Relaxed structures: Pt4NiCu5

The outermost plane of Cu on both faces of a (100) film of Pt4NiCu5 was replaced by Co, Ru or Ag. The film has 20 atoms in its cell. They relaxed, at the in-plane lattice that an earlier step gave it.

A (100) film of Pt4NiCu5, about 13 Å thick (on the ordered crystal's own axes), spin-polarized, relaxed in PBEsol:
20
Lattice="3.7674 0 0 0 5.229 0 0 0 24.6973" pbc="T T F"
Pt 1.884 1.431 6.621
Cu 1.884 4.113 6.613
Cu 0 0.175 7.753
Pt 0 2.852 7.813
Ni 1.884 1.593 9.109
Cu 1.884 4.189 9.106
Pt 0 0.304 10.329
Cu 0 2.967 10.379
Pt 1.884 1.701 11.664
Cu 1.884 4.311 11.682
Cu 0 0.452 13.016
Pt 0 3.062 13.033
Cu 1.884 1.797 14.319
Pt 1.884 4.46 14.369
Cu 0 0.575 15.592
Ni 0 3.171 15.588
Pt 1.884 1.912 16.884
Cu 1.884 4.589 16.944
Cu 0 0.651 18.085
Pt 0 3.333 18.077

A (100) film of Pt4NiCu5, about 13 Å thick (on the ordered crystal's own axes), with Co for the outermost Cu, spin-polarized, relaxed in PBEsol:
20
Lattice="3.7674 0 0 0 5.229 0 0 0 24.4733" pbc="T T F"
Pt 1.884 1.359 6.504
Co 1.884 4.09 6.58
Pt 0 2.862 7.609
Cu 0 0.176 7.68
Ni 1.884 1.574 9
Cu 1.884 4.165 9.028
Pt 0 0.289 10.243
Cu 0 2.939 10.231
Pt 1.884 1.704 11.55
Cu 1.884 4.303 11.572
Cu 0 0.461 12.901
Pt 0 3.06 12.924
Cu 1.884 1.824 14.242
Pt 1.884 4.475 14.231
Cu 0 0.599 15.445
Ni 0 3.19 15.473
Cu 1.884 4.588 16.794
Pt 1.884 1.902 16.864
Co 0 0.674 17.893
Pt 0 3.404 17.969

A (100) film of Pt4NiCu5, about 13 Å thick (on the ordered crystal's own axes), with Ru for the outermost Cu, spin-polarized, relaxed in PBEsol:
20
Lattice="3.7674 0 0 0 5.229 0 0 0 24.4733" pbc="T T F"
Ru 1.884 4.097 6.435
Pt 1.884 1.404 6.481
Pt 0 2.869 7.643
Cu 0 0.208 7.678
Ni 1.884 1.587 9.003
Cu 1.884 4.189 9.006
Pt 0 0.301 10.243
Cu 0 2.952 10.241
Pt 1.884 1.705 11.552
Cu 1.884 4.307 11.568
Cu 0 0.457 12.906
Pt 0 3.059 12.921
Cu 1.884 1.812 14.233
Pt 1.884 4.463 14.231
Cu 0 0.575 15.467
Ni 0 3.177 15.47
Pt 1.884 1.895 16.831
Cu 1.884 4.555 16.795
Ru 0 0.667 18.039
Pt 0 3.36 17.993

A (100) film of Pt4NiCu5, about 13 Å thick (on the ordered crystal's own axes), with Ag for the outermost Cu, spin-polarized, relaxed in PBEsol:
20
Lattice="3.7674 0 0 0 5.229 0 0 0 24.4733" pbc="T T F"
Ag 1.884 4.124 6.133
Pt 1.884 1.484 6.5
Cu 0 0.204 7.634
Pt 0 2.87 7.746
Ni 1.884 1.611 8.999
Cu 1.884 4.217 8.954
Pt 0 0.31 10.207
Cu 0 2.981 10.284
Pt 1.884 1.699 11.553
Cu 1.884 4.314 11.566
Cu 0 0.45 12.908
Pt 0 3.065 12.92
Cu 1.884 1.783 14.189
Pt 1.884 4.454 14.267
Cu 0 0.547 15.519
Ni 0 3.153 15.475
Pt 1.884 1.894 16.728
Cu 1.884 4.559 16.839
Pt 0 3.279 17.974
Ag 0 0.64 18.34
